Relaxed structures: InGa2As3

Biaxial strain was applied to InGa2As3 in the (010) plane. Positive strain is tensile. Indices refer to the conventional cell of the ordered crystal (Imm2). On the cubic axes of the simpler crystal in which Ga and In aren't told apart, (010) is of the type {110}. The atoms and the rest of the lattice relaxed, so that the only stress is the imposed one.

InGa2As3 (Imm2), -0.5% biaxial strain in the (010) plane, relaxed in PBEsol:
{"group": "Imm2", "cell": {"a": 4.077, "b": 12.332, "c": 5.777}, "sites": [["As", "2a", 0, 0, 0.2229], ["As", "4d", 0, 0.3252, 0.2621], ["Ga", "4d", 0, 0.1689, 0.0007], ["In", "2b", 0, 0.5, 0.0016]]}

InGa2As3 (Imm2), +0.5% biaxial strain in the (010) plane, relaxed in PBEsol:
{"group": "Imm2", "cell": {"a": 4.118, "b": 12.26, "c": 5.835}, "sites": [["As", "2a", 0, 0, 0.7757], ["As", "4d", 0, 0.3253, 0.7369], ["Ga", "4d", 0, 0.1691, 0.0002], ["In", "2b", 0, 0.5, 0.0002]]}

InGa2As3 (Imm2), +1% biaxial strain in the (010) plane, relaxed in PBEsol:
{"group": "Imm2", "cell": {"a": 4.139, "b": 12.223, "c": 5.864}, "sites": [["As", "2a", 0, 0, 0.775], ["As", "4d", 0, 0.3254, 0.7363], ["Ga", "4d", 0, 0.1692, 0.0007], ["In", "2b", 0, 0.5, 0.0011]]}

InGa2As3 (Imm2), +1% biaxial strain in the (010) plane, other dimensions held, relaxed in PBEsol:
{"group": "Imm2", "cell": {"a": 4.139, "b": 12.295, "c": 5.864}, "sites": [["As", "2a", 0, 0, 0.7754], ["As", "4d", 0, 0.3254, 0.7368], ["Ga", "4d", 0, 0.1691, 0.0002], ["In", "2b", 0, 0.5, 0.0006]]}
